Relaxed structures from a DFT study of P on O's site in BeO (P63mc)

They can include metastable forms and reference structures, such as a clean host or a free molecule. Learned potentials proposed many of the starting structures, and made any amorphous part.

A periodic cell (Be52O51P, net moment 1 μB), relaxed in HSE06:
104
Lattice="6.7271 6.991 0 -2.6908 9.3213 0 4.0363 2.3303 8.741" pbc="T T T"
Be 2.702 10.875 0.004
Be 1.338 13.198 0
Be 4.032 13.221 0.004
O 0.015 6.197 1.65
O 1.342 8.534 1.65
P 6.769 8.554 1.598
O 1.345 3.918 1.655
O 4.018 3.866 1.652
O 2.69 6.217 1.65
O 5.336 6.198 1.657
O -1.278 8.444 1.656
O 3.969 8.538 1.656
O 0.072 10.843 1.657
O 2.71 10.878 1.653
O 5.325 10.993 1.654
O 4.008 13.243 1.653
Be 2.674 3.079 2.189
Be 4.007 5.397 2.183
Be 1.36 5.454 2.185
Be 0.033 7.715 2.192
Be 2.647 7.766 2.187
Be 1.396 10.089 2.185
Be 4.048 10.111 2.189
Be 2.686 12.431 2.181
Be 5.347 12.499 2.187
Be 4.036 14.783 2.189
Be 5.11 7.648 2.343
Be -1.125 9.909 2.305
Be 6.647 10.38 2.312
O 2.683 3.095 3.841
O 1.35 5.446 3.833
O 4.029 5.428 3.835
O 2.684 7.771 3.838
O 1.366 10.088 3.834
O 4.048 10.099 3.841
O 2.692 12.429 3.832
O 5.379 12.45 3.84
O 4.038 14.771 3.837
O 5.323 7.742 3.913
O 8.139 7.718 3.922
O 0.014 7.753 3.85
O 6.717 10.173 3.916
Be 6.739 8.548 4.329
Be 1.354 3.904 4.391
Be 4.032 3.875 4.357
Be 2.684 6.222 4.364
Be 5.383 6.193 4.394
Be 1.345 8.542 4.383
Be 4.01 8.558 4.413
Be 0.028 10.862 4.393
Be 2.699 10.868 4.358
Be 5.363 10.904 4.413
Be 4.039 13.219 4.36
Be 6.733 13.204 4.384
Be 5.395 15.506 4.416
O 4.04 3.885 6.003
O 2.68 6.231 5.996
O 5.4 6.214 6.012
O 1.342 8.548 6.03
O 6.733 8.549 6.009
O 9.43 8.535 6.02
O 4.03 8.551 6.041
O 2.695 10.858 5.992
O 5.371 10.886 6.042
O 8.073 10.89 6.017
O 4.055 13.213 5.994
O 6.734 13.205 6.03
O 5.385 15.518 6.05
Be 2.67 3.094 6.503
Be 4.035 5.476 6.491
Be 5.391 7.773 6.548
Be 6.727 10.099 6.547
Be 2.729 12.408 6.484
Be 2.685 7.775 6.564
Be 8.073 7.764 6.551
Be 1.351 10.101 6.559
Be 4.034 10.1 6.566
Be 5.388 12.435 6.564
Be 8.079 12.434 6.559
Be 4.037 14.749 6.566
Be 6.732 14.755 6.573
O 4.034 5.506 8.088
O 9.376 10.075 8.11
O 2.756 12.392 8.081
O 6.719 5.426 8.216
O 2.684 7.785 8.206
O 5.389 7.772 8.199
O 8.069 7.76 8.205
O 4.045 10.091 8.204
O 6.727 10.096 8.198
O 5.4 12.428 8.208
O 8.085 12.429 8.211
O 6.73 14.759 8.218
O 8.074 17.103 8.212
Be 4.055 3.893 8.39
Be 5.367 6.215 8.723
Be 4.041 8.544 8.734
Be 6.728 8.545 8.731
Be 9.41 8.557 8.724
Be 2.706 10.878 8.733
Be 5.387 10.871 8.733
Be 8.078 10.87 8.725
Be 4.039 13.185 8.731
Be 9.425 13.22 8.732

A periodic cell (Be52O51P, charge -1), relaxed in HSE06:
104
Lattice="6.7271 6.991 0 -2.6908 9.3213 0 4.0363 2.3303 8.741" pbc="T T T"
Be 5.366 6.226 0
Be -1.34 8.561 0.006
Be -0.006 10.855 0.008
Be 2.707 10.871 0.012
Be 5.401 10.88 0.007
Be 1.333 13.197 0.005
Be 4.034 13.222 0.012
O 0.015 6.211 1.649
O 2.688 6.231 1.647
O 1.335 8.534 1.649
O 4.016 3.848 1.652
O 1.391 3.988 1.651
O 5.292 6.126 1.651
O -1.278 8.454 1.656
O 3.925 8.535 1.65
P 6.731 8.546 1.659
O 0.122 10.84 1.656
O 2.734 10.876 1.655
O 5.349 10.999 1.655
O 4.015 13.242 1.655
Be 2.66 3.071 2.18
Be 3.993 5.382 2.182
Be 1.368 5.478 2.184
Be 0.023 7.729 2.191
Be 2.648 7.77 2.186
Be 1.417 10.088 2.183
Be 4.084 10.09 2.182
Be 2.691 12.429 2.177
Be 5.356 12.495 2.186
Be 4.021 14.804 2.18
Be 5.16 7.644 2.277
Be -1.126 9.967 2.284
Be 6.728 10.354 2.28
O 2.682 3.091 3.841
O 4.015 5.416 3.84
O 1.349 5.457 3.84
O 2.673 7.771 3.845
O 1.376 10.087 3.838
O 4.055 10.097 3.841
O 2.694 12.427 3.831
O 5.377 12.458 3.843
O 4.032 14.773 3.837
O 5.293 7.722 3.922
O 8.157 7.71 3.926
O 0.012 7.754 3.853
O 6.724 10.2 3.923
Be 6.727 8.546 4.237
Be 1.353 3.908 4.39
Be 4.027 3.87 4.357
Be 2.683 6.223 4.367
Be 5.369 6.197 4.388
Be 1.344 8.542 4.385
Be 4.013 8.547 4.403
Be 0.029 10.86 4.391
Be 2.708 10.866 4.356
Be 5.372 10.905 4.402
Be 4.037 13.224 4.358
Be 6.732 13.207 4.384
Be 5.392 15.511 4.408
O 4.038 3.881 6
O 2.68 6.232 6.002
O 5.396 6.208 6.015
O 1.339 8.547 6.035
O 6.729 8.548 5.994
O 9.431 8.532 6.018
O 4.024 8.553 6.042
O 2.694 10.859 5.995
O 5.368 10.888 6.041
O 8.074 10.895 6.016
O 4.051 13.212 5.996
O 6.733 13.205 6.034
O 5.381 15.514 6.05
Be 2.669 3.092 6.508
Be 4.035 5.468 6.503
Be 5.393 7.775 6.536
Be 8.062 7.767 6.54
Be 6.727 10.092 6.536
Be 2.72 12.412 6.495
Be 2.687 7.775 6.569
Be 1.349 10.103 6.565
Be 4.033 10.101 6.567
Be 5.385 12.433 6.567
Be 8.081 12.432 6.567
Be 4.032 14.749 6.569
Be 6.728 14.756 6.576
O 4.033 5.502 8.092
O 9.363 10.065 8.096
O 2.75 12.394 8.088
O 6.717 5.423 8.216
O 2.684 7.784 8.208
O 5.384 7.775 8.19
O 8.059 7.754 8.196
O 4.041 10.096 8.204
O 6.721 10.095 8.19
O 5.401 12.428 8.207
O 8.087 12.429 8.213
O 6.73 14.758 8.22
O 8.072 17.101 8.213
Be 4.038 3.883 8.467
Be 5.365 6.213 8.74
Be 4.041 8.548 8.734
Be 6.724 8.546 8.728
Be 5.386 10.871 8.734
Be 8.081 10.863 8.74

A periodic cell (Be52O51P, charge +3), relaxed in HSE06:
104
Lattice="6.7271 6.991 0 -2.6908 9.3213 0 4.0363 2.3303 8.741" pbc="T T T"
Be -1.353 8.403 0.05
P 0.708 1.513 1.293
O 1.412 4.006 1.631
O 0.038 6.16 1.629
O 2.736 6.235 1.641
O 5.404 6.176 1.639
O 1.357 8.52 1.649
O 4.098 8.527 1.632
O 5.388 10.89 1.605
O 4.04 3.847 1.668
O -1.271 8.293 1.676
O 2.68 10.84 1.662
O -0.269 10.938 1.659
O 4.012 13.148 1.664
Be 2.677 3.201 2.222
Be 4.035 5.406 2.167
Be 1.395 5.494 2.182
Be 0.078 7.629 2.208
Be 2.716 7.754 2.175
Be 1.508 9.967 2.247
Be 4.089 10.082 2.17
Be 6.762 10.373 2.158
Be 2.686 12.391 2.184
Be 5.388 12.43 2.164
Be 4.029 14.663 2.197
Be 5.197 7.595 2.269
Be -1.188 9.574 2.506
O 2.695 3.095 3.849
O 1.362 5.435 3.825
O 4.048 5.427 3.832
O 5.403 7.749 3.81
O 2.71 7.771 3.815
O 1.348 10.069 3.816
O 4.056 10.08 3.808
O 6.754 10.073 3.757
O 5.402 12.406 3.816
O 4.057 14.734 3.837
O 0.022 7.732 3.853
O 2.683 12.412 3.935
O 8.111 7.678 3.955
Be 3.998 3.905 4.302
Be 2.684 6.227 4.348
Be 2.709 10.794 4.337
Be 4.102 13.203 4.332
Be 1.338 3.891 4.354
Be 5.413 6.197 4.361
Be 1.355 8.503 4.393
Be 4.044 8.539 4.374
Be 6.743 8.531 4.366
Be 0.024 10.85 4.394
Be 5.392 10.857 4.352
Be 6.746 13.173 4.381
Be 5.404 15.442 4.479
O 2.671 6.239 5.976
O 5.411 6.236 5.979
O 1.339 8.54 6.023
O 4.041 8.546 6.005
O 9.422 8.517 6.014
O 6.739 8.553 6
O 2.688 10.845 5.994
O 5.379 10.868 5.999
O 8.05 10.873 5.985
Be 2.717 12.394 5.974
O 4.044 13.197 6.008
O 6.72 13.188 6.025
O 4.035 3.881 6.127
O 5.383 15.497 6.069
Be 4.038 5.609 6.454
Be 2.685 7.787 6.546
Be 5.399 7.798 6.533
Be 9.291 10.021 6.485
Be 4.049 10.088 6.544
Be 6.712 10.097 6.545
Be 5.391 12.406 6.542
Be 8.064 12.431 6.536
Be 8.063 7.742 6.557
Be 1.341 10.074 6.563
Be 6.736 14.734 6.577
Be 4.031 14.759 6.551
Be 3.954 3.952 7.812
O 4.023 5.519 8.068
O 9.388 10.097 8.138
O 6.711 5.437 8.2
O 2.686 7.782 8.194
O 5.397 7.793 8.173
O 8.077 7.761 8.205
O 4.026 10.112 8.192
O 6.724 10.111 8.195
O 5.342 12.429 8.22
O 8.066 12.427 8.191
O 6.72 14.739 8.221
O 8.072 17.078 8.212
O 2.517 12.514 8.539
Be 5.387 6.272 8.694
Be 4.047 8.532 8.715
Be 9.419 8.531 8.714
Be 6.739 8.558 8.721
Be 5.377 10.86 8.725
Be 8.069 10.883 8.709
Be 6.729 13.196 8.729
Be 9.403 13.224 8.689
Be 4.087 13.258 8.669
Be 5.392 15.536 8.733
Be 8.061 15.505 8.738

A periodic cell (Be52O51P, charge +2, net moment 3 μB), relaxed in HSE06:
104
Lattice="6.7271 6.991 0 -2.6908 9.3213 0 4.0363 2.3303 8.741" pbc="T T T"
Be 2.699 10.879 0.002
Be 1.347 13.196 0.002
Be 4.03 13.207 0.002
P 6.728 8.545 1.471
O 1.365 3.92 1.661
O 4.028 3.862 1.663
O 0.007 6.203 1.654
O 2.701 6.224 1.66
O 5.346 6.181 1.661
O -1.32 8.511 1.657
O 1.333 8.544 1.655
O 3.997 8.539 1.654
O 0.044 10.862 1.663
O 2.717 10.877 1.659
O 5.375 10.919 1.655
O 4.023 13.222 1.66
Be 2.704 3.101 2.212
Be 4 5.378 2.198
Be 1.374 5.489 2.193
Be 0.029 7.718 2.197
Be 2.635 7.771 2.195
Be 1.416 10.092 2.192
Be 4.039 10.109 2.207
Be 2.692 12.427 2.197
Be 5.353 12.488 2.194
Be 4.029 14.751 2.206
Be 5.031 7.568 2.341
Be -0.994 9.89 2.346
Be 6.728 10.504 2.343
O 1.348 5.441 3.835
O 0.002 7.764 3.841
O 2.689 7.771 3.837
O 1.352 10.093 3.835
O 4.044 10.097 3.844
O 5.384 12.431 3.837
O 4.039 14.761 3.842
O 2.697 3.105 3.866
O 4.034 5.424 3.859
O 8.101 7.747 3.869
O 5.354 7.752 3.865
O 6.729 10.13 3.867
O 2.687 12.43 3.86
Be 1.363 3.906 4.399
Be 4.042 3.879 4.373
Be 2.682 6.225 4.372
Be 5.394 6.189 4.397
Be 1.343 8.541 4.386
Be 6.728 8.545 4.38
Be 4.01 8.561 4.411
Be 0.029 10.873 4.399
Be 2.694 10.864 4.368
Be 5.355 10.892 4.411
Be 4.046 13.207 4.368
Be 6.729 13.206 4.386
Be 5.384 15.499 4.414
O 2.68 6.232 6.008
O 5.398 6.222 6.018
O 1.342 8.547 6.027
O 4.035 8.544 6.035
O 6.73 8.547 6.012
O 9.416 8.526 6.02
O 2.696 10.854 6.008
O 5.375 10.878 6.035
O 8.059 10.884 6.019
O 4.058 13.207 6.009
O 6.733 13.206 6.027
O 5.381 15.524 6.038
O 4.038 3.883 6.129
Be 4.034 5.537 6.486
Be 9.335 10.049 6.492
Be 2.78 12.375 6.482
Be 2.68 7.784 6.564
Be 5.388 7.78 6.559
Be 8.063 7.75 6.561
Be 1.348 10.087 6.561
Be 4.041 10.088 6.566
Be 6.712 10.099 6.559
Be 5.402 12.431 6.564
Be 8.068 12.44 6.56
Be 4.046 14.752 6.566
Be 6.732 14.755 6.571
Be 4.04 3.883 7.959
O 4.038 5.481 8.141
O 9.383 10.075 8.144
O 2.731 12.405 8.141
O 6.723 5.428 8.218
O 2.687 7.776 8.212
O 5.388 7.77 8.207
O 8.067 7.758 8.209
O 4.038 10.093 8.21
O 6.724 10.096 8.206
O 5.393 12.428 8.214
O 8.082 12.427 8.214
O 6.728 14.758 8.219
O 8.071 17.096 8.216
Be 5.398 6.231 8.722
Be 4.039 8.542 8.733
Be 6.729 8.545 8.736
Be 9.405 8.521 8.723
Be 2.7 10.852 8.723
Be 5.38 10.873 8.734
Be 8.05 10.878 8.72
Be 4.063 13.203 8.725
Be 9.407 13.227 8.722

A periodic cell (Be52O51P, charge +5), relaxed in DD-RSH-CAM:
104
Lattice="6.7271 6.991 0 -2.6908 9.3213 0 4.0363 2.3303 8.741" pbc="T T T"
Be 5.355 6.094 0.045
Be -0.025 6.195 0.022
Be 2.662 6.21 0.024
Be 1.306 8.509 0.027
Be 2.664 10.869 0.029
Be 1.371 13.214 0.024
Be 4.009 13.182 0.019
Be 1.371 3.94 0.071
Be -1.364 8.404 0.055
Be 3.887 8.58 0.05
Be 5.24 10.938 0.057
Be 0.125 10.884 0.161
P -0.101 1.552 0.295
O 1.323 3.864 1.676
O 4 3.851 1.675
O -0.025 6.19 1.67
O 2.668 6.201 1.671
O 5.348 6.202 1.668
O -1.364 8.533 1.677
O 1.312 8.525 1.67
O 4.003 8.524 1.665
O -0.001 10.861 1.719
O 2.684 10.86 1.692
O 5.364 10.872 1.672
O 3.995 13.202 1.695
Be 2.67 12.4 2.149
Be 2.663 3.095 2.248
Be 3.976 5.404 2.189
Be 1.333 5.472 2.22
Be 0.009 7.706 2.221
Be 2.618 7.748 2.215
Be 1.383 10.052 2.225
Be 4.027 10.076 2.222
Be 5.347 12.46 2.209
Be 4.011 14.754 2.216
Be 5.088 7.608 2.311
Be -1.069 9.908 2.347
Be 6.701 10.412 2.335
O 4.012 5.444 3.849
O 5.367 7.744 3.835
O 2.668 7.758 3.85
O 1.307 10.05 3.842
O 4.041 10.05 3.838
O 2.676 3.109 3.877
O 1.316 5.424 3.856
O -0.025 7.742 3.856
O 8.067 7.761 3.852
O 6.71 10.097 3.852
O 5.355 12.415 3.858
O 4.026 14.761 3.859
O 2.67 12.405 3.987
Be 3.965 3.93 4.257
Be 2.674 10.659 4.315
Be 4.088 13.243 4.279
Be 1.327 3.893 4.418
Be 2.628 6.231 4.361
Be 5.377 6.204 4.365
Be 1.311 8.5 4.402
Be 4.011 8.517 4.412
Be 6.71 8.539 4.383
Be 0.001 10.87 4.408
Be 5.346 10.861 4.418
Be 6.705 13.19 4.404
Be 5.395 15.522 4.391
Be 2.672 12.265 5.612
O 2.636 6.216 6.026
O 5.362 6.19 6.045
O 1.318 8.527 6.049
O 4.022 8.517 6.046
O 6.713 8.534 6.029
O 2.671 10.783 5.957
O 5.355 10.869 6.05
O 5.401 15.563 6.027
O 4.122 3.905 6.084
O 9.424 8.565 6.051
O 8.083 10.868 6.062
O 3.934 13.196 6.089
O 6.677 13.19 6.056
Be 3.949 5.518 6.347
Be 2.684 3.099 6.5
Be 4.109 14.9 6.489
Be 2.658 7.778 6.569
Be 5.363 7.795 6.58
Be 8.067 7.796 6.565
Be 1.325 10.065 6.563
Be 4.025 10.068 6.567
Be 6.706 10.083 6.568
Be 5.384 12.386 6.607
Be 8.022 12.424 6.572
Be 6.726 14.741 6.578
Be 5.49 4.191 7.166
O 6.606 5.343 8.157
O 2.664 7.746 8.232
O 5.356 7.735 8.228
O 8.052 7.752 8.229
O 3.996 10.09 8.221
O 6.702 10.081 8.222
O 8.037 12.418 8.244
O 6.689 14.744 8.242
O 8.052 17.075 8.237
O 4.008 5.3 8.265
O 9.479 10.139 8.257
O 5.339 12.412 8.255
O 2.557 12.523 8.374

A periodic cell (Be52O51P, charge +4, net moment 1 μB), relaxed in DD-RSH-CAM:
104
Lattice="6.7271 6.991 0 -2.6908 9.3213 0 4.0363 2.3303 8.741" pbc="T T T"
Be 1.33 3.97 0.008
Be -0.016 6.203 0.001
Be 2.669 6.218 0.018
Be 1.319 8.521 0.021
Be 3.922 8.578 0.041
Be 2.683 10.862 0.019
Be 1.337 13.182 0.008
Be 4.012 13.162 0.015
Be 5.332 6.052 0.054
Be -1.361 8.389 0.061
Be 0.101 10.883 0.138
P 6.571 8.285 0.561
O 1.325 3.868 1.649
O 5.376 10.875 1.64
O 3.994 3.822 1.672
O 5.313 6.117 1.689
O -0.016 6.183 1.656
O 2.671 6.196 1.67
O -1.34 8.48 1.689
O 1.322 8.521 1.669
O 4.028 8.506 1.669
O -0.007 10.838 1.72
O 2.694 10.85 1.687
O 3.998 13.179 1.688
Be 2.657 3.083 2.233
Be 3.961 5.364 2.202
Be 1.335 5.456 2.2
Be 0.022 7.686 2.22
Be 2.63 7.745 2.208
Be 1.392 10.051 2.222
Be 4.047 10.076 2.206
Be 2.67 12.391 2.15
Be 5.352 12.442 2.191
Be 4.011 14.715 2.225
Be 5.096 7.548 2.321
Be 6.706 10.395 2.284
Be -1.051 9.862 2.36
O 1.316 5.418 3.84
O 5.37 7.739 3.83
O 2.672 7.764 3.838
O 1.321 10.063 3.845
O 4.041 10.064 3.833
O 6.717 10.089 3.82
O 5.364 12.411 3.846
O 2.675 3.103 3.873
O 4.006 5.432 3.854
O -0.014 7.739 3.857
O 8.078 7.746 3.857
O 4.034 14.746 3.853
O 2.67 12.41 4.012
Be 3.967 3.924 4.301
Be 2.628 6.232 4.348
Be 2.68 10.718 4.334
Be 4.092 13.232 4.322
Be 1.331 3.888 4.404
Be 5.384 6.196 4.368
Be 1.319 8.512 4.397
Be 4.013 8.527 4.399
Be 6.716 8.536 4.372
Be 0.008 10.872 4.414
Be 5.354 10.864 4.403
Be 6.709 13.184 4.398
Be 5.391 15.506 4.402
Be 2.696 12.328 5.73
O 5.386 6.225 5.991
O 2.607 6.26 5.984
O 1.313 8.549 6.043
O 4.024 8.534 6.031
O 6.725 8.552 6.015
O 2.674 10.809 5.98
O 5.361 10.874 6.04
O 5.388 15.545 6.031
O 4.099 3.925 6.104
O 9.422 8.573 6.061
O 8.089 10.873 6.054
O 3.962 13.217 6.07
O 6.682 13.191 6.05
Be 3.938 5.656 6.415
Be 2.695 3.116 6.517
Be 4.085 14.82 6.483
Be 2.65 7.803 6.56
Be 5.381 7.804 6.555
Be 8.06 7.78 6.56
Be 1.326 10.08 6.57
Be 4.029 10.083 6.563
Be 6.714 10.097 6.564
Be 5.362 12.406 6.593
Be 8.03 12.432 6.562
Be 6.721 14.744 6.572
Be 5.117 4.393 7.41
O 4.11 5.533 8.024
O 6.618 5.355 8.171
O 8.04 7.731 8.221
O 2.667 7.763 8.215
O 5.382 7.794 8.207
O 4.004 10.102 8.218
O 6.715 10.094 8.219
O 5.341 12.416 8.249
O 8.067 12.416 8.226
O 6.692 14.735 8.234
O 8.05 17.066 8.246
O 9.434 10.081 8.322
O 2.518 12.527 8.457
Be 9.392 13.223 8.717

A periodic cell (Be52O51P, charge +3, net moment 2 μB), relaxed in DD-RSH-CAM:
104
Lattice="6.7271 6.991 0 -2.6908 9.3213 0 4.0363 2.3303 8.741" pbc="T T T"
Be -1.35 8.401 0.069
Be 0.11 10.931 0.069
P 0.276 1.384 1.202
O 1.388 3.902 1.634
O 0.026 6.179 1.638
O 2.713 6.207 1.641
O 5.366 6.16 1.636
O 4.039 8.519 1.627
O 5.408 10.88 1.627
O -1.283 8.45 1.698
O 1.36 8.521 1.653
O 0.103 10.844 1.702
O 2.741 10.86 1.661
O 1.36 13.169 1.67
O 4.036 13.189 1.666
Be 2.721 3.097 2.212
Be 4.017 5.383 2.167
Be 1.39 5.462 2.171
Be 0.07 7.67 2.208
Be 2.675 7.753 2.175
Be 1.46 10.06 2.197
Be 4.078 10.08 2.178
Be 2.711 12.404 2.165
Be 5.382 12.445 2.171
Be 4.037 14.716 2.213
Be 5.101 7.571 2.263
Be 6.757 10.43 2.263
Be -0.908 9.826 2.415
O 1.358 5.424 3.815
O 4.044 5.423 3.834
O 0.024 7.737 3.845
O 5.395 7.745 3.794
O 2.708 7.759 3.819
O 1.371 10.063 3.832
O 4.062 10.074 3.819
O 6.743 10.088 3.793
O 5.401 12.411 3.817
O 4.056 14.748 3.835
O 2.7 3.092 3.856
O 8.133 7.719 3.883
O 2.691 12.418 3.961
Be 3.999 3.903 4.275
Be 2.681 6.222 4.347
Be 2.712 10.779 4.335
Be 4.114 13.223 4.335
Be 1.348 3.89 4.364
Be 5.412 6.197 4.363
Be 1.361 8.511 4.386
Be 4.039 8.535 4.379
Be 6.748 8.527 4.354
Be 0.046 10.85 4.4
Be 5.378 10.865 4.376
Be 6.747 13.181 4.38
Be 5.407 15.479 4.425
Be 2.728 12.395 5.914
O 2.677 6.231 5.981
O 5.409 6.23 5.986
O 1.345 8.541 6.028
O 4.042 8.543 6.013
O 6.736 8.541 5.99
O 9.418 8.506 6.008
O 2.693 10.847 5.995
O 5.372 10.868 6.011
O 8.047 10.869 5.982
O 4.051 13.198 5.996
O 6.724 13.189 6.023
O 5.38 15.502 6.04
O 4.042 3.874 6.13
Be 4.042 5.609 6.457
Be 8.058 7.729 6.546
Be 2.684 7.783 6.546
Be 5.397 7.79 6.535
Be 9.269 10.001 6.468
Be 6.703 10.091 6.54
Be 8.062 12.43 6.537
Be 1.347 10.076 6.558
Be 4.044 10.091 6.552
Be 5.389 12.411 6.555
Be 4.042 14.745 6.556
Be 6.735 14.738 6.562
Be 3.939 3.937 7.744
O 4.018 5.488 8.089
O 9.36 10.083 8.095
O 6.724 5.415 8.219
O 8.068 7.748 8.196
O 2.687 7.774 8.2
O 5.39 7.769 8.184
O 4.014 10.111 8.208
O 6.709 10.094 8.188
O 5.357 12.426 8.216
O 8.074 12.42 8.192
O 6.728 14.744 8.216
O 8.078 17.087 8.221
O 2.446 12.561 8.632
Be 5.397 6.236 8.696
Be 4.045 8.524 8.721
Be 6.728 8.544 8.72
Be 9.398 8.512 8.699
Be 5.376 10.864 8.735
Be 8.042 10.874 8.699
Be 6.746 13.197 8.731
Be 9.403 13.219 8.699
Be 5.395 15.529 8.732
Be 8.065 15.509 8.736

A periodic cell (Be52O51P, charge +2, net moment 1 μB), relaxed in DD-RSH-CAM:
104
Lattice="6.7271 6.991 0 -2.6908 9.3213 0 4.0363 2.3303 8.741" pbc="T T T"
Be 0.003 6.194 0.022
Be 2.69 6.205 0.005
Be 2.686 10.873 0.015
Be 1.352 13.192 0.011
Be 4.027 13.208 0.007
Be 1.434 3.902 0.109
Be 5.286 10.915 0.115
P 6.748 8.848 1.364
O -1.309 8.498 1.639
O 3.986 8.56 1.645
O 0.058 10.876 1.645
O 4.031 3.883 1.684
O 1.397 3.989 1.728
O 0.008 6.224 1.672
O 2.705 6.24 1.675
O 5.336 6.201 1.666
O 1.337 8.549 1.653
O 2.697 10.89 1.665
O 5.3 11.03 1.721
O 4.01 13.255 1.658
Be 2.698 3.115 2.221
Be 4.01 5.411 2.18
Be 1.369 5.512 2.22
Be 0.02 7.746 2.195
Be 2.645 7.792 2.188
Be -1.119 9.954 2.197
Be 1.387 10.099 2.188
Be 4.02 10.139 2.228
Be 2.699 12.438 2.186
Be 5.34 12.536 2.223
Be 4.034 14.78 2.183
Be 5.106 7.644 2.254
Be 6.664 10.481 2.409
O 2.689 7.784 3.841
O 5.37 7.778 3.815
O 8.065 7.777 3.797
O 1.344 10.098 3.834
O 4.041 14.78 3.828
O 2.69 3.11 3.871
O 4.035 5.426 3.942
O 1.341 5.473 3.862
O 0.002 7.783 3.851
O 4.038 10.104 3.857
O 6.714 10.189 3.948
O 2.691 12.432 3.856
O 5.375 12.469 3.866
Be 4.041 3.832 4.285
Be 1.345 3.932 4.417
Be 5.442 6.24 4.35
Be 2.638 6.263 4.358
Be 1.339 8.554 4.385
Be 4.021 8.566 4.396
Be 6.727 8.583 4.367
Be -0.001 10.858 4.364
Be 2.687 10.854 4.366
Be 5.346 10.92 4.438
Be 4.049 13.231 4.371
Be 6.718 13.233 4.402
Be 5.386 15.535 4.38
Be 4.039 5.458 6.018
O 2.691 6.216 6.023
O 5.393 6.212 6.008
O 1.351 8.534 6.036
O 4.04 8.525 6.033
O 6.717 8.536 6.018
O 9.398 8.51 5.995
O 2.695 10.837 5.995
O 8.053 10.887 6.036
O 4.066 13.215 6.006
O 6.742 13.208 6.046
O 5.376 15.528 6.028
O 5.36 10.883 6.057
O 4.037 3.881 6.175
Be 9.287 10.014 6.497
Be 2.839 12.338 6.482
Be 8.052 7.741 6.559
Be 2.695 7.768 6.578
Be 5.378 7.763 6.572
Be 1.341 10.076 6.551
Be 4.04 10.069 6.571
Be 6.697 10.091 6.561
Be 5.41 12.431 6.572
Be 8.071 12.433 6.582
Be 4.048 14.75 6.566
Be 6.731 14.757 6.571
Be 4.056 3.738 7.876
O 9.366 10.027 8.115
O 2.772 12.345 8.085
O 6.717 5.421 8.228
O 2.702 7.729 8.229
O 5.37 7.714 8.228
O 8.058 7.743 8.217
O 4.043 10.058 8.21
O 6.716 10.078 8.208
O 5.401 12.419 8.214
O 8.091 12.421 8.235
O 6.727 14.753 8.225
O 8.069 17.079 8.205
O 4.047 5.128 8.678
Be 9.404 8.513 8.725
Be 2.706 10.832 8.721
Be 5.377 10.859 8.739
Be 8.046 10.862 8.72
Be 4.068 13.183 8.718

A periodic cell (Be52O51P, charge +1), relaxed in DD-RSH-CAM:
104
Lattice="6.7271 6.991 0 -2.6908 9.3213 0 4.0363 2.3303 8.741" pbc="T T T"
Be 0.001 6.186 0.02
Be 2.681 6.195 0.001
Be 2.698 10.868 0.017
Be 1.346 13.187 0.011
Be 4.034 13.197 0.009
Be 1.397 3.869 0.118
Be 5.333 10.869 0.123
P 6.73 8.761 1.458
O 5.317 6.186 1.646
O -1.307 8.513 1.637
O 3.905 8.561 1.636
O 0.132 10.877 1.643
O 4.035 3.884 1.673
O 1.418 4.014 1.731
O 0.007 6.231 1.671
O 2.696 6.242 1.665
O 1.326 8.543 1.65
O 2.72 10.893 1.664
O 5.325 11.022 1.73
O 4.017 13.255 1.657
Be 2.704 3.11 2.212
Be 4.012 5.418 2.177
Be 1.372 5.515 2.213
Be 5.14 7.718 2.152
Be 0.007 7.76 2.189
Be 2.636 7.786 2.183
Be -1.113 10.036 2.156
Be 1.411 10.096 2.182
Be 4.039 10.123 2.214
Be 2.7 12.44 2.181
Be 5.348 12.525 2.216
Be 4.026 14.799 2.168
Be 6.725 10.449 2.396
O 0 7.779 3.848
O 2.682 7.777 3.844
O 5.363 7.777 3.807
O 8.082 7.771 3.806
O 1.358 10.091 3.834
O 4.038 14.783 3.822
O 2.694 3.106 3.869
O 4.031 5.426 3.906
O 1.346 5.475 3.864
O 4.044 10.1 3.853
O 2.694 12.431 3.851
O 5.377 12.47 3.864
O 6.723 10.195 3.952
Be 4.042 3.839 4.31
Be 5.422 6.246 4.324
Be 6.726 8.575 4.346
Be 1.351 3.929 4.413
Be 2.655 6.253 4.352
Be 1.341 8.548 4.383
Be 4.03 8.553 4.379
Be 0.004 10.852 4.357
Be 2.696 10.853 4.36
Be 5.355 10.916 4.425
Be 4.048 13.234 4.363
Be 6.722 13.23 4.399
Be 5.386 15.543 4.367
O 2.698 6.207 6.025
O 5.389 6.203 6.004
O 1.351 8.527 6.037
O 4.039 8.523 6.03
O 6.717 8.531 6.013
O 9.406 8.506 5.989
O 2.694 10.838 5.992
O 8.06 10.885 6.03
O 4.059 13.212 6.001
O 6.742 13.203 6.045
O 5.374 15.521 6.025
O 4.041 3.869 6.124
Be 4.042 5.444 6.09
O 5.359 10.881 6.05
Be 8.055 7.739 6.549
Be 9.312 10.02 6.487
Be 1.343 10.074 6.549
Be 2.805 12.353 6.48
Be 2.698 7.761 6.58
Be 5.377 7.757 6.566
Be 4.037 10.07 6.565
Be 6.7 10.087 6.551
Be 5.403 12.427 6.571
Be 8.074 12.425 6.585
Be 4.044 14.746 6.567
Be 6.728 14.753 6.57
Be 4.041 3.715 8.032
O 9.348 10.011 8.086
O 2.769 12.342 8.082
O 6.712 5.414 8.227
O 2.704 7.716 8.227
O 5.364 7.706 8.22
O 8.05 7.733 8.203
O 4.04 10.053 8.204
O 6.706 10.069 8.193
O 5.406 12.415 8.208
O 8.094 12.413 8.231
O 6.728 14.748 8.221
O 8.071 17.073 8.201
O 4.038 5.158 8.682
Be 9.394 8.504 8.726
Be 2.707 10.834 8.728
Be 5.374 10.854 8.738
Be 8.036 10.855 8.727
Be 4.072 13.182 8.733
